Relaxed structures: SiSn

In SiSn, every Sn atom was replaced by C or Ge. Each began in the structure of SiSn, and the atoms and the lattice relaxed within its symmetry.

SiSn (R-3m), relaxed in LDA (ABINIT):
{"group": "R-3m", "cell": {"a": 4.206, "c": 20.516}, "sites": [["Si", "6c", 0, 0, 0.4433], ["Sn", "6c", 0, 0, 0.0682]]}

SiGe (R-3m), relaxed in LDA (ABINIT):
{"group": "R-3m", "cell": {"a": 3.888, "c": 19.016}, "sites": [["Ge", "6c", 0, 0, 0.064], ["Si", "6c", 0, 0, 0.4388]]}
